Relaxed structures: ZrTiPd2Si2

The Si and Ti atoms of ZrTiPd2Si2 were arranged in different patterns on the sites that they share. All patterns used one cell of 12 atoms with 6 of these sites, and the atoms and the lattice relaxed.

ZrTiPd2Si2 (P-4m2), P-4m2 order with 100% unlike pairs, relaxed in r2SCAN (VASP):
{"group": "P-4m2", "cell": {"a": 4.218, "c": 5.97}, "sites": [["Pd", "2g", 0, 0.5, 0.2376], ["Si", "1a", 0, 0, 0], ["Si", "1c", 0.5, 0.5, 0.5], ["Ti", "1b", 0.5, 0.5, 0], ["Zr", "1d", 0, 0, 0.5]]}

ZrTiPd2Si2 (P-4m2), P-4m2 order with 100% unlike pairs, relaxed in PBEsol (VASP):
{"group": "P-4m2", "cell": {"a": 4.19, "c": 5.932}, "sites": [["Pd", "2g", 0, 0.5, 0.2378], ["Si", "1a", 0, 0, 0], ["Si", "1c", 0.5, 0.5, 0.5], ["Ti", "1b", 0.5, 0.5, 0], ["Zr", "1d", 0, 0, 0.5]]}

ZrTiPd2Si2 (P-4m2), P-4m2 order with 67% unlike pairs, relaxed in r2SCAN (VASP):
{"group": "P-4m2", "cell": {"a": 4.089, "c": 6.548}, "sites": [["Pd", "2g", 0, 0.5, 0.2363], ["Si", "1b", 0.5, 0.5, 0], ["Si", "1c", 0.5, 0.5, 0.5], ["Ti", "1a", 0, 0, 0], ["Zr", "1d", 0, 0, 0.5]]}

ZrTiPd2Si2 (P-4m2), P-4m2 order with 67% unlike pairs, relaxed in PBEsol (VASP):
{"group": "P-4m2", "cell": {"a": 4.071, "c": 6.461}, "sites": [["Pd", "2g", 0, 0.5, 0.2364], ["Si", "1b", 0.5, 0.5, 0], ["Si", "1c", 0.5, 0.5, 0.5], ["Ti", "1a", 0, 0, 0], ["Zr", "1d", 0, 0, 0.5]]}

ZrTiPd2Si2 (I-4), relaxed in PBEsol (VASP):
{"group": "I-4", "cell": {"a": 5.845, "c": 12.506}, "sites": [["Pd", "8g", 0.2334, 0.7351, 0.6132], ["Si", "2a", 0, 0, 0], ["Si", "2d", 0, 0.5, 0.75], ["Si", "4f", 0, 0.5, 0.0159], ["Ti", "2b", 0, 0, 0.5], ["Ti", "2c", 0, 0.5, 0.25], ["Zr", "4e", 0, 0, 0.2451]]}

ZrTiPd2Si2 (P-4m2), P-4m2 order with 33% unlike pairs, relaxed in r2SCAN (VASP):
{"group": "P-4m2", "cell": {"a": 4.411, "c": 5.706}, "sites": [["Pd", "2g", 0, 0.5, 0.2301], ["Si", "1a", 0, 0, 0], ["Si", "1b", 0.5, 0.5, 0], ["Ti", "1c", 0.5, 0.5, 0.5], ["Zr", "1d", 0, 0, 0.5]]}

ZrTiPd2Si2 (P-4m2), P-4m2 order with 33% unlike pairs, relaxed in PBEsol (VASP):
{"group": "P-4m2", "cell": {"a": 4.353, "c": 5.712}, "sites": [["Pd", "2g", 0, 0.5, 0.2261], ["Si", "1a", 0, 0, 0], ["Si", "1b", 0.5, 0.5, 0], ["Ti", "1c", 0.5, 0.5, 0.5], ["Zr", "1d", 0, 0, 0.5]]}
